Relaxed structures: Ta2W2S7Te

In Ta2W2S7Te, one S atom in 21 (site 5 of 7) was replaced by P or Bi. All runs used one cell of 36 atoms, in which the atoms and the lattice relaxed.

Ta2W2S7Te (P3m1), relaxed in rVV10:
{"group": "P3m1", "cell": {"a": 3.334, "c": 25.224}, "sites": [["S", "1a", 0, 0, 0.1962], ["S", "1a", 0, 0, 0.5611], ["S", "1a", 0, 0, 0.6866], ["S", "1c", "2/3", "1/3", 0.3153], ["S", "1c", "2/3", "1/3", 0.4409], ["S", "1c", "2/3", "1/3", 0.8063], ["S", "1c", "2/3", "1/3", 0.9289], ["Ta", "1a", 0, 0, 0.3782], ["Ta", "1c", "2/3", "1/3", 0.6237], ["Te", "1a", 0, 0, 0.0587], ["W", "1a", 0, 0, 0.8676], ["W", "1c", "2/3", "1/3", 0.1365]]}

Ta2W2S7Te (P3m1), relaxed in r2SCAN+D3(BJ)-ATM+SOC:
{"group": "P3m1", "cell": {"a": 3.291, "c": 25.286}, "sites": [["S", "1a", 0, 0, 0.1947], ["S", "1a", 0, 0, 0.5621], ["S", "1a", 0, 0, 0.6855], ["S", "1c", "2/3", "1/3", 0.3164], ["S", "1c", "2/3", "1/3", 0.4398], ["S", "1c", "2/3", "1/3", 0.8077], ["S", "1c", "2/3", "1/3", 0.9281], ["Ta", "1a", 0, 0, 0.3782], ["Ta", "1c", "2/3", "1/3", 0.6237], ["Te", "1a", 0, 0, 0.0599], ["W", "1a", 0, 0, 0.8679], ["W", "1c", "2/3", "1/3", 0.136]]}

Ta2W2S7Te (P3m1), relaxed in HSE06+D3(BJ):
{"group": "P3m1", "cell": {"a": 3.237, "c": 24.117}, "sites": [["S", "1a", 0, 0, 0.1968], ["S", "1a", 0, 0, 0.5593], ["S", "1a", 0, 0, 0.689], ["S", "1c", "2/3", "1/3", 0.3128], ["S", "1c", "2/3", "1/3", 0.4425], ["S", "1c", "2/3", "1/3", 0.806], ["S", "1c", "2/3", "1/3", 0.9321], ["Ta", "1a", 0, 0, 0.3777], ["Ta", "1c", "2/3", "1/3", 0.624], ["Te", "1a", 0, 0, 0.0556], ["W", "1a", 0, 0, 0.8691], ["W", "1c", "2/3", "1/3", 0.1353]]}

P substituting for S (site 5 of 7) in Ta2W2S7Te (P3m1), 1 in 21, relaxed in r2SCAN+D3(BJ) (doubtful):
{"group": "P31m", "cell": {"a": 5.7, "c": 24.985}, "sites": [["P", "1a", 0, 0, 0.5606], ["S", "1a", 0, 0, 0.1959], ["S", "1a", 0, 0, 0.6857], ["S", "2b", "1/3", "2/3", 0.1959], ["S", "2b", "1/3", "2/3", 0.56], ["S", "2b", "1/3", "2/3", 0.6856], ["S", "3c", 0, 0.6666, 0.3165], ["S", "3c", 0, 0.6666, 0.9286], ["S", "3c", 0, 0.6668, 0.8068], ["S", "3c", 0, 0.6669, 0.4413], ["Ta", "1a", 0, 0, 0.3788], ["Ta", "2b", "1/3", "2/3", 0.3791], ["Ta", "3c", 0, 0.6661, 0.622], ["Te", "1a", 0, 0, 0.0597], ["Te", "2b", "1/3", "2/3", 0.0597], ["W", "1a", 0, 0, 0.8677], ["W", "2b", "1/3", "2/3", 0.8677], ["W", "3c", 0, 0.6667, 0.1367]]}

P substituting for S (site 5 of 7) in Ta2W2S7Te (P3m1), 1 in 21, relaxed in rVV10:
{"group": "P31m", "cell": {"a": 5.782, "c": 25.145}, "sites": [["P", "1a", 0, 0, 0.5604], ["S", "1a", 0, 0, 0.1967], ["S", "1a", 0, 0, 0.6864], ["S", "2b", "1/3", "2/3", 0.1967], ["S", "2b", "1/3", "2/3", 0.5597], ["S", "2b", "1/3", "2/3", 0.6863], ["S", "3c", 0, 0.333, 0.4419], ["S", "3c", 0, 0.3332, 0.8059], ["S", "3c", 0, 0.3334, 0.9288], ["S", "3c", 0, 0.3335, 0.3161], ["Ta", "1a", 0, 0, 0.3789], ["Ta", "2b", "1/3", "2/3", 0.3792], ["Ta", "3c", 0, 0.3342, 0.6221], ["Te", "1a", 0, 0, 0.0589], ["Te", "2b", "1/3", "2/3", 0.0589], ["W", "1a", 0, 0, 0.8674], ["W", "2b", "1/3", "2/3", 0.8674], ["W", "3c", 0, 0.3333, 0.1369]]}

P substituting for S (site 5 of 7) in Ta2W2S7Te (P3m1), 1 in 21, relaxed in r2SCAN+D3(BJ)-ATM+SOC:
{"group": "P31m", "cell": {"a": 5.707, "c": 25.202}, "sites": [["P", "1a", 0, 0, 0.5609], ["S", "1a", 0, 0, 0.1954], ["S", "1a", 0, 0, 0.6851], ["S", "2b", "1/3", "2/3", 0.1954], ["S", "2b", "1/3", "2/3", 0.5605], ["S", "2b", "1/3", "2/3", 0.6849], ["S", "3c", 0, 0.3331, 0.4409], ["S", "3c", 0, 0.3333, 0.8073], ["S", "3c", 0, 0.3333, 0.928], ["S", "3c", 0, 0.3335, 0.3173], ["Ta", "1a", 0, 0, 0.379], ["Ta", "2b", "1/3", "2/3", 0.3793], ["Ta", "3c", 0, 0.3338, 0.6219], ["Te", "1a", 0, 0, 0.0602], ["Te", "2b", "1/3", "2/3", 0.0602], ["W", "1a", 0, 0, 0.8677], ["W", "2b", "1/3", "2/3", 0.8677], ["W", "3c", 0, 0.3333, 0.1366]]}

P substituting for S (site 5 of 7) in Ta2W2S7Te (P3m1), 1 in 21, relaxed in HSE06+D3(BJ):
{"group": "P31m", "cell": {"a": 5.614, "c": 23.997}, "sites": [["P", "1a", 0, 0, 0.4426], ["S", "1a", 0, 0, 0.3117], ["S", "1a", 0, 0, 0.8023], ["S", "2b", "1/3", "2/3", 0.3119], ["S", "2b", "1/3", "2/3", 0.4427], ["S", "2b", "1/3", "2/3", 0.8023], ["S", "3c", 0, 0.6665, 0.6861], ["S", "3c", 0, 0.6666, 0.068], ["S", "3c", 0, 0.6668, 0.1947], ["S", "3c", 0, 0.6673, 0.5559], ["Ta", "1a", 0, 0, 0.6212], ["Ta", "2b", "1/3", "2/3", 0.6207], ["Ta", "3c", 0, 0.6664, 0.3782], ["Te", "1a", 0, 0, 0.9441], ["Te", "2b", "1/3", "2/3", 0.9441], ["W", "1a", 0, 0, 0.1313], ["W", "2b", "1/3", "2/3", 0.1313], ["W", "3c", 0, 0.6667, 0.8641]]}

Bi substituting for S (site 5 of 7) in Ta2W2S7Te (P3m1), 1 in 21, relaxed in r2SCAN+D3(BJ):
{"group": "P31m", "cell": {"a": 5.663, "c": 25.458}, "sites": [["Bi", "1a", 0, 0, 0.5323], ["S", "1a", 0, 0, 0.1939], ["S", "1a", 0, 0, 0.6898], ["S", "2b", "1/3", "2/3", 0.1939], ["S", "2b", "1/3", "2/3", 0.5681], ["S", "2b", "1/3", "2/3", 0.6925], ["S", "3c", 0, 0.333, 0.4354], ["S", "3c", 0, 0.3331, 0.8104], ["S", "3c", 0, 0.3334, 0.9304], ["S", "3c", 0, 0.3339, 0.3123], ["Ta", "1a", 0, 0, 0.3731], ["Ta", "2b", "1/3", "2/3", 0.3739], ["Ta", "3c", 0, 0.3352, 0.6312], ["Te", "1a", 0, 0, 0.0594], ["Te", "2b", "1/3", "2/3", 0.0594], ["W", "1a", 0, 0, 0.8704], ["W", "2b", "1/3", "2/3", 0.8704], ["W", "3c", 0, 0.3333, 0.1353]]}

Bi substituting for S (site 5 of 7) in Ta2W2S7Te (P3m1), 1 in 21, relaxed in rVV10:
{"group": "P31m", "cell": {"a": 5.747, "c": 25.706}, "sites": [["Bi", "1a", 0, 0, 0.467], ["S", "1a", 0, 0, 0.3089], ["S", "1a", 0, 0, 0.806], ["S", "2b", "1/3", "2/3", 0.3062], ["S", "2b", "1/3", "2/3", 0.4311], ["S", "2b", "1/3", "2/3", 0.806], ["S", "3c", 0, 0.6661, 0.6889], ["S", "3c", 0, 0.6665, 0.5652], ["S", "3c", 0, 0.6666, 0.0691], ["S", "3c", 0, 0.6669, 0.1898], ["Ta", "1a", 0, 0, 0.6278], ["Ta", "2b", "1/3", "2/3", 0.627], ["Ta", "3c", 0, 0.6647, 0.3678], ["Te", "1a", 0, 0, 0.9415], ["Te", "2b", "1/3", "2/3", 0.9415], ["W", "1a", 0, 0, 0.1294], ["W", "2b", "1/3", "2/3", 0.1295], ["W", "3c", 0, 0.6667, 0.8649]]}

Bi substituting for S (site 5 of 7) in Ta2W2S7Te (P3m1), 1 in 21, relaxed in r2SCAN+D3(BJ)-ATM+SOC:
{"group": "P31m", "cell": {"a": 5.677, "c": 25.731}, "sites": [["Bi", "1a", 0, 0, 0.5364], ["S", "1a", 0, 0, 0.1927], ["S", "1a", 0, 0, 0.6893], ["S", "2b", "1/3", "2/3", 0.1927], ["S", "2b", "1/3", "2/3", 0.5698], ["S", "2b", "1/3", "2/3", 0.6928], ["S", "3c", 0, 0.6664, 0.3123], ["S", "3c", 0, 0.6666, 0.9298], ["S", "3c", 0, 0.6666, 0.4339], ["S", "3c", 0, 0.6669, 0.8112], ["Ta", "1a", 0, 0, 0.3726], ["Ta", "2b", "1/3", "2/3", 0.373], ["Ta", "3c", 0, 0.6626, 0.632], ["Te", "1a", 0, 0, 0.0597], ["Te", "2b", "1/3", "2/3", 0.0598], ["W", "1a", 0, 0, 0.8706], ["W", "2b", "1/3", "2/3", 0.8705], ["W", "3c", 0, 0.6667, 0.1348]]}

Bi substituting for S (site 5 of 7) in Ta2W2S7Te (P3m1), 1 in 21, relaxed in HSE06+D3(BJ):
{"group": "P31m", "cell": {"a": 5.57, "c": 24.542}, "sites": [["Bi", "1a", 0, 0, 0.4703], ["S", "1a", 0, 0, 0.3057], ["S", "1a", 0, 0, 0.805], ["S", "2b", "1/3", "2/3", 0.3038], ["S", "2b", "1/3", "2/3", 0.4334], ["S", "2b", "1/3", "2/3", 0.805], ["S", "3c", 0, 0.6661, 0.5634], ["S", "3c", 0, 0.6662, 0.6916], ["S", "3c", 0, 0.6665, 0.0659], ["S", "3c", 0, 0.667, 0.1905], ["Ta", "1a", 0, 0, 0.6284], ["Ta", "2b", "1/3", "2/3", 0.6274], ["Ta", "3c", 0, 0.6656, 0.3673], ["Te", "1a", 0, 0, 0.9444], ["Te", "2b", "1/3", "2/3", 0.9444], ["W", "1a", 0, 0, 0.1281], ["W", "2b", "1/3", "2/3", 0.1282], ["W", "3c", 0, 0.6667, 0.8658]]}
